Relaxed structures: NaVO2

Biaxial strain was applied to NaVO2 in the (100) plane. Positive strain is tensile. Indices refer to the conventional cell of the ordered crystal (C2/m). The atoms and the rest of the lattice relaxed, so that the only stress is the imposed one.

NaVO2 (C2/m), spin-polarized, relaxed in r2SCAN+rVV10 (VASP):
{"group": "C2/m", "cell": {"a": 5.209, "b": 2.918, "c": 5.626, "beta": 108.21}, "sites": [["Na", "2a", 0, 0, 0], ["O", "4i", 0.2321, 0, 0.707], ["V", "2d", 0, 0.5, 0.5]]}

NaVO2 (C2/m), +0.8% biaxial strain in the (100) plane, spin-polarized, relaxed in PBEsol (VASP):
{"group": "C2/m", "cell": {"a": 5.052, "b": 2.928, "c": 5.744, "beta": 107.99}, "sites": [["Na", "2a", 0, 0, 0], ["O", "4i", 0.2325, 0, 0.7052], ["V", "2d", 0, 0.5, 0.5]]}

NaVO2 (C2/m), +1.6% biaxial strain in the (100) plane, spin-polarized, relaxed in PBEsol (VASP):
{"group": "C2/m", "cell": {"a": 5.032, "b": 2.951, "c": 5.789, "beta": 108.39}, "sites": [["Na", "2a", 0, 0, 0], ["O", "4i", 0.2333, 0, 0.7043], ["V", "2d", 0, 0.5, 0.5]]}

NaVO2 (C2/m), +1.6% biaxial strain in the (100) plane, spin-polarized, relaxed in r2SCAN+rVV10 (VASP):
{"group": "C2/m", "cell": {"a": 5.176, "b": 2.964, "c": 5.715, "beta": 108.87}, "sites": [["Na", "2a", 0, 0, 0], ["O", "4i", 0.2331, 0, 0.7051], ["V", "2d", 0, 0.5, 0.5]]}

NaVO2 (C2/m), +2.4% biaxial strain in the (100) plane, spin-polarized, relaxed in PBEsol (VASP):
{"group": "C2/m", "cell": {"a": 5.012, "b": 2.974, "c": 5.835, "beta": 108.82}, "sites": [["Na", "2a", 0, 0, 0], ["O", "4i", 0.2343, 0, 0.7034], ["V", "2d", 0, 0.5, 0.5]]}

NaVO2 (C2/m), +2.4% biaxial strain in the (100) plane, spin-polarized, relaxed in r2SCAN+rVV10 (VASP):
{"group": "C2/m", "cell": {"a": 5.161, "b": 2.987, "c": 5.76, "beta": 109.28}, "sites": [["Na", "2a", 0, 0, 0], ["O", "4i", 0.2339, 0, 0.7042], ["V", "2d", 0, 0.5, 0.5]]}

NaVO2 (C2/m), +2.4% biaxial strain in the (100) plane, other dimensions held, spin-polarized, relaxed in PBEsol (VASP):
{"group": "C2/m", "cell": {"a": 5.084, "b": 2.974, "c": 5.837, "beta": 108.01}, "sites": [["Na", "2a", 0, 0, 0], ["O", "4i", 0.2312, 0, 0.7014], ["V", "2d", 0, 0.5, 0.5]]}

NaVO2 (C2/m), +2.4% biaxial strain in the (100) plane, other dimensions held, spin-polarized, relaxed in r2SCAN+rVV10 (VASP):
{"group": "C2/m", "cell": {"a": 5.221, "b": 2.987, "c": 5.761, "beta": 108.58}, "sites": [["Na", "2a", 0, 0, 0], ["O", "4i", 0.2313, 0, 0.7026], ["V", "2d", 0, 0.5, 0.5]]}
